Crystal record: HfCo2Ag (P4/mmm)

This crystal was modelled from HfRh2Cu (P4/mmm) by replacing Rh by Co, then replacing Cu by Ag.

How was it computed?
r2SCAN: meta-GGA DFT (our DFT code), gave the structure
PBEsol: plane-wave DFT (our DFT code), relaxed for itself
PET-OMat-S: machine-learned potential, relaxed for itself
rVV10: plane-wave DFT (VASP), relaxed for itself

Computing times, on virtual CPUs of a shared AMD EPYC server
Method | k-points | One run
r2SCAN (our DFT code) | 9×9×10 | 55 s on 1 CPU
PBEsol (our DFT code) | 9×9×10 | 35 s on 1 CPU
rVV10 (VASP) | 9×9×10 | not given
r2SCAN+SOC (VASP) | 9×9×10 | not given
r2SCAN+rVV10 (our DFT code) | 9×9×10 | 30 s on 1 CPU
PET-OMat-S | n/a | under 1 s on 1 CPU
PBEsol+DMFT (w2dynamics) | 16×14×14 | not given
One run is the wall time to compute the 4-atom cell from scratch, at fixed geometry with those k-points, plus any analysis of its bands, orbitals and charges, which differs between methods. DMFT's k-points and times are for primitive cells, which can have fewer atoms, and one run covers its bands and all the iterations of its loop.

r2SCAN tends to overstate a metal's moments. The density of states is a broadened average over interpolated bands, and can be 20% or more from the value at the Fermi level itself. The spins were started parallel, and another order may lie lower.

What does the calculation predict?
Property | r2SCAN | PBEsol | PET-OMat-S | rVV10
Formation energy (eV/atom) | 0.060 | −0.080 | −0.069 | −0.064
Spin moment per atom (μB) | 0.22 | 0.21 | n/a | 0.21
Volume per atom (Å³) | 14.14 | 13.78 | 14.36 | 14.67
Bulk modulus (GPa) | n/a | 187 | 159 | n/a
Density of states at E_F (states/eV per atom) | 0.35 | 0.79 | n/a | 0.73
Shear modulus (GPa) | n/a | 93 | 77 | n/a
Debye temperature from elasticity (K) | n/a | 383 | 350 | n/a
Highest phonon at Γ (cm⁻¹) | 251 | 249 | 233 | n/a

It has no band gap in r2SCAN, and the states at the Fermi level are mainly Co d. LAK in the program VASP has no result, as it relaxes the parent to another structure. The hybrid HSE06 in our DFT code has no result, as it relaxes the parent to another structure. Dynamical mean-field theory (PBEsol+DMFT in w2dynamics; U = 7.3 eV and J = 0.88 eV on Co d) describes the paramagnet at 600 K. Such results depend on U and J. The paramagnet is a Fermi liquid. It has a mass enhancement of 1.8 and no large unscreened d moment.

What is known of its stability?
At 0 K, r2SCAN finds no imaginary vibration at the zone centre. In r2SCAN it is unstable against its elements.

Where are the atoms?
The crystal is tetragonal (P4/mmm). Its primitive cell in fractional coordinates:
a, b, c = 4.004, 4.004, 3.526 Å; α, β, γ = 90°, 90°, 90°
Ag 0.5 0.5 0
Co 0 0.5 0.5
Co 0.5 0 0.5
Hf 0 0 0